Relaxed structures: In3GaTeSe3

The amount of Ge in In3GaTeSe3 was varied, by putting it in place of one Ga atom (site 2 of 2) in cells of 48 and 32 atoms. In each cell the atoms and the lattice relaxed.

In3GaTeSe3 (P3m1), relaxed in PBE+D3(BJ) (VASP):
{"group": "P3m1", "cell": {"a": 4.039, "c": 33.533}, "sites": [["Ga", "1a", 0, 0, 0.3329], ["Ga", "1a", 0, 0, 0.8326], ["In", "1a", 0, 0, 0.411], ["In", "1a", 0, 0, 0.9111], ["In", "1c", "2/3", "1/3", 0.0774], ["In", "1c", "2/3", "1/3", 0.1604], ["In", "1c", "2/3", "1/3", 0.5886], ["In", "1c", "2/3", "1/3", 0.6719], ["Se", "1a", 0, 0, 0.0391], ["Se", "1a", 0, 0, 0.5501], ["Se", "1a", 0, 0, 0.7101], ["Se", "1c", "2/3", "1/3", 0.3009], ["Se", "1c", "2/3", "1/3", 0.8009], ["Se", "1c", "2/3", "1/3", 0.9492], ["Te", "1a", 0, 0, 0.2066], ["Te", "1c", "2/3", "1/3", 0.4571]]}

Ge substituting for Ga (site 2 of 2) in In3GaTeSe3 (P3m1), 16.7% Ge, spin-polarized, relaxed in PBE+D3(BJ) (VASP):
{"group": "P31m", "cell": {"a": 7.019, "c": 33.447}, "sites": [["Ga", "1a", 0, 0, 0.3327], ["Ga", "2b", "1/3", "2/3", 0.3327], ["Ga", "2b", "1/3", "2/3", 0.8339], ["Ge", "1a", 0, 0, 0.8274], ["In", "1a", 0, 0, 0.4111], ["In", "1a", 0, 0, 0.9108], ["In", "2b", "1/3", "2/3", 0.4111], ["In", "2b", "1/3", "2/3", 0.9122], ["In", "3c", 0, 0.6658, 0.1605], ["In", "3c", 0, 0.666, 0.0773], ["In", "3c", 0, 0.6674, 0.6722], ["In", "3c", 0, 0.6675, 0.5886], ["Se", "1a", 0, 0, 0.0393], ["Se", "1a", 0, 0, 0.55], ["Se", "1a", 0, 0, 0.7108], ["Se", "2b", "1/3", "2/3", 0.0388], ["Se", "2b", "1/3", "2/3", 0.5504], ["Se", "2b", "1/3", "2/3", 0.7102], ["Se", "3c", 0, 0.6439, 0.8001], ["Se", "3c", 0, 0.6667, 0.3009], ["Se", "3c", 0, 0.668, 0.9497], ["Te", "1a", 0, 0, 0.2064], ["Te", "2b", "1/3", "2/3", 0.2068], ["Te", "3c", 0, 0.6666, 0.4572]]}

Ge substituting for Ga (site 2 of 2) in In3GaTeSe3 (P3m1), 25% Ge, relaxed in PBE+D3(BJ) (VASP):
32
Lattice="4.0673 0 0 -2.0337 3.5224 0 0 0 66.6403" pbc="T T T"
Se 0 0 1.313
In 2.034 1.174 2.581
In 2.034 1.174 5.366
Te 0 0 6.903
Se 2.034 1.174 10.047
Ga 0 0 11.097
In 0 0 13.72
Te 2.034 1.174 15.255
Se 0 0 18.352
In 2.034 1.174 19.62
In 2.034 1.174 22.416
Se 0 0 23.692
Se 2.034 1.174 26.716
Ge 0 0 27.664
In 0 0 30.363
Se 2.034 1.174 31.621
Se 0 0 34.59
In 2.034 1.174 35.868
In 2.034 1.174 38.652
Te 0 0 40.183
Se 2.034 1.174 43.331
Ga 0 0 44.386
In 0 0 47.008
Te 2.034 1.174 48.538
Se 0 0 51.643
In 2.034 1.174 52.919
In 2.034 1.174 55.717
Se 0 0 56.981
Se 2.034 1.174 60.006
Ga 0 0 61.055
In 0 0 63.691
Se 2.034 1.174 64.952
